Ta5HfC3Si3 (Cm)

Ta5HfC3Si3 was modelled from Ta5TiC3Si3 (Cm; itself made from TaC by substitution) by replacing Ti by Hf.

Method
PBEsol: plane-wave DFT (our DFT code), gave the structure
SevenNet-0: machine-learned potential, relaxed for itself

Computing times, on virtual CPUs of a shared Intel Xeon (Granite Rapids) server
Method | k-points | One run
PBEsol (our DFT code) | 10×6×10 | 5.2 min on 2 CPUs
SCAN (VASP) | 10×6×10 | not given
SevenNet-0 | n/a | under 1 s on 1 CPU
One run is the wall time to compute the 12-atom cell from scratch, at fixed geometry with those k-points, plus any analysis of its bands, orbitals and charges, which differs between methods.

The density of states is a broadened average over interpolated bands, and can be 20% or more from the value at the Fermi level itself. The formation energy's elemental references include diamond-cubic C.

Structure
The crystal is monoclinic (Cm). Its primitive cell in POSCAR format:
Ta5HfC3Si3
1.0
-3.1337 0 0
0 1.2681 5.3879
1.5669 9.8967 -0.0081
C Si Hf Ta
3 3 1 5
Direct
0.7466 0.2388 0.4932
0.1167 0.5203 0.2333
0.2453 0.7307 0.4906
0.9168 0.5421 0.8336
0.4064 0.8774 0.8128
0.5798 0.005 0.1597
0.5382 0.5337 0.0764
0.9729 0.1037 0.9457
0.3135 0.3453 0.627
0.1782 0.1369 0.3564
0.6843 0.6079 0.3686
0.8014 0.8582 0.6027

Properties
Property | PBEsol | SevenNet-0
Formation energy (eV/atom) | −0.486 | −0.549
Volume per atom (Å³) | 13.93 | 14.28
Bulk modulus (GPa) | n/a | 197
Density of states within 0.4 eV of E_F (states/eV per atom) | 0.40 | n/a

It has no band gap in PBEsol, and the states at the Fermi level are mainly Ta d.

Stability
At 0 K, SevenNet-0 finds it unstable, with imaginary vibration in a supercell of 24 atoms (down to 45i cm⁻¹).